Relaxed structures: NbTi2SiC4

In NbTi2SiC4, one C atom in 16 (next to 3 Si and 1 Ti) was replaced by B, N or Ge. All runs used one cell of 32 atoms, in which the atoms and the lattice relaxed.

B substituting for C (next to 3 Si and 1 Ti) in NbTi2SiC4 (P3m1), 1 in 16, relaxed in r2SCAN:
{"group": "P3m1", "cell": {"a": 6.61, "c": 10.834}, "sites": [["B", "1a", 0, 0, 0.7395], ["C", "1b", "1/3", "2/3", 0.251], ["C", "1c", "2/3", "1/3", 0.514], ["C", "1c", "2/3", "1/3", 0.9938], ["C", "3d", 0.0024, 0.5012, 0.7394], ["C", "3d", 0.167, 0.334, 0.5106], ["C", "3d", 0.1687, 0.3375, 0.9968], ["C", "3d", 0.3349, 0.1674, 0.2516], ["Nb", "1b", "1/3", "2/3", 0.4369], ["Nb", "3d", 0.3333, 0.1667, 0.4371], ["Si", "1c", "2/3", "1/3", 0.6955], ["Si", "3d", 0.1698, 0.3396, 0.697], ["Ti", "1a", 0, 0, 0.9416], ["Ti", "1c", "2/3", "1/3", 0.1821], ["Ti", "3d", 0.0012, 0.5006, 0.9347], ["Ti", "3d", 0.1667, 0.3333, 0.184]]}

B substituting for C (next to 3 Si and 1 Ti) in NbTi2SiC4 (P3m1), 1 in 16, relaxed in PBEsol:
{"group": "P3m1", "cell": {"a": 6.571, "c": 10.772}, "sites": [["B", "1a", 0, 0, 0.7386], ["C", "1b", "1/3", "2/3", 0.25], ["C", "1c", "2/3", "1/3", 0.5141], ["C", "1c", "2/3", "1/3", 0.9935], ["C", "3d", 0.0017, 0.5009, 0.7402], ["C", "3d", 0.167, 0.334, 0.5113], ["C", "3d", 0.1683, 0.3366, 0.9962], ["C", "3d", 0.3349, 0.1675, 0.2507], ["Nb", "1b", "1/3", "2/3", 0.4364], ["Nb", "3d", 0.3332, 0.1666, 0.4364], ["Si", "1c", "2/3", "1/3", 0.697], ["Si", "3d", 0.1704, 0.3407, 0.6984], ["Ti", "1a", 0, 0, 0.941], ["Ti", "1c", "2/3", "1/3", 0.1815], ["Ti", "3d", 0.001, 0.5005, 0.9353], ["Ti", "3d", 0.1666, 0.3333, 0.1835]]}

N substituting for C (next to 3 Si and 1 Ti) in NbTi2SiC4 (P3m1), 1 in 16, relaxed in r2SCAN:
{"group": "P3m1", "cell": {"a": 6.516, "c": 10.942}, "sites": [["C", "1b", "1/3", "2/3", 0.253], ["C", "1c", "2/3", "1/3", 0.515], ["C", "1c", "2/3", "1/3", 0.9961], ["C", "3d", 0.1651, 0.3303, 0.9942], ["C", "3d", 0.1665, 0.3329, 0.5178], ["C", "3d", 0.3331, 0.1666, 0.2533], ["C", "3d", 0.5008, 0.0015, 0.7407], ["N", "1a", 0, 0, 0.7377], ["Nb", "1b", "1/3", "2/3", 0.4362], ["Nb", "3d", 0.3327, 0.1664, 0.4362], ["Si", "1c", "2/3", "1/3", 0.6926], ["Si", "3d", 0.1692, 0.3384, 0.6917], ["Ti", "1a", 0, 0, 0.9336], ["Ti", "1c", "2/3", "1/3", 0.1836], ["Ti", "3d", 0.1663, 0.3327, 0.1823], ["Ti", "3d", 0.5004, 0.0009, 0.9372]]}

N substituting for C (next to 3 Si and 1 Ti) in NbTi2SiC4 (P3m1), 1 in 16, relaxed in PBEsol:
{"group": "P3m1", "cell": {"a": 6.475, "c": 10.895}, "sites": [["C", "1b", "1/3", "2/3", 0.2521], ["C", "1c", "2/3", "1/3", 0.5154], ["C", "1c", "2/3", "1/3", 0.9964], ["C", "3d", 0.1651, 0.3302, 0.9944], ["C", "3d", 0.1665, 0.333, 0.5179], ["C", "3d", 0.3329, 0.1664, 0.2523], ["C", "3d", 0.5008, 0.0015, 0.7415], ["N", "1a", 0, 0, 0.7384], ["Nb", "1b", "1/3", "2/3", 0.4356], ["Nb", "3d", 0.3328, 0.1664, 0.4356], ["Si", "1c", "2/3", "1/3", 0.6939], ["Si", "3d", 0.169, 0.3379, 0.6929], ["Ti", "1a", 0, 0, 0.9332], ["Ti", "1c", "2/3", "1/3", 0.1832], ["Ti", "3d", 0.1664, 0.3328, 0.1815], ["Ti", "3d", 0.5004, 0.0008, 0.9372]]}

Ge substituting for C (next to 3 Si and 1 Ti) in NbTi2SiC4 (P3m1), 1 in 16, relaxed in r2SCAN:
{"group": "P3m1", "cell": {"a": 6.68, "c": 10.962}, "sites": [["C", "1b", "1/3", "2/3", 0.2512], ["C", "1c", "2/3", "1/3", 0.5113], ["C", "1c", "2/3", "1/3", 0.9911], ["C", "3d", 0.0052, 0.5026, 0.7364], ["C", "3d", 0.1681, 0.3362, 0.5055], ["C", "3d", 0.1728, 0.3455, 0.0033], ["C", "3d", 0.3376, 0.1688, 0.2522], ["Ge", "1a", 0, 0, 0.7532], ["Nb", "1b", "1/3", "2/3", 0.4328], ["Nb", "3d", 0.3348, 0.1674, 0.4351], ["Si", "1c", "2/3", "1/3", 0.6904], ["Si", "3d", 0.1844, 0.3687, 0.6826], ["Ti", "1a", 0, 0, 0.9766], ["Ti", "1c", "2/3", "1/3", 0.1814], ["Ti", "3d", 0.0032, 0.5016, 0.9358], ["Ti", "3d", 0.1669, 0.3338, 0.1891]]}

Ge substituting for C (next to 3 Si and 1 Ti) in NbTi2SiC4 (P3m1), 1 in 16, relaxed in PBEsol:
{"group": "P3m1", "cell": {"a": 6.637, "c": 10.907}, "sites": [["C", "1b", "1/3", "2/3", 0.2516], ["C", "1c", "2/3", "1/3", 0.5117], ["C", "1c", "2/3", "1/3", 0.9907], ["C", "3d", 0.0037, 0.5018, 0.7371], ["C", "3d", 0.167, 0.3341, 0.5053], ["C", "3d", 0.1731, 0.3462, 0.0035], ["C", "3d", 0.337, 0.1685, 0.2504], ["Ge", "1a", 0, 0, 0.7562], ["Nb", "1b", "1/3", "2/3", 0.4334], ["Nb", "3d", 0.3358, 0.1679, 0.4338], ["Si", "1c", "2/3", "1/3", 0.6919], ["Si", "3d", 0.1852, 0.3704, 0.6824], ["Ti", "1a", 0, 0, 0.9792], ["Ti", "1c", "2/3", "1/3", 0.1798], ["Ti", "3d", 0.003, 0.5015, 0.936], ["Ti", "3d", 0.1676, 0.3352, 0.1892]]}
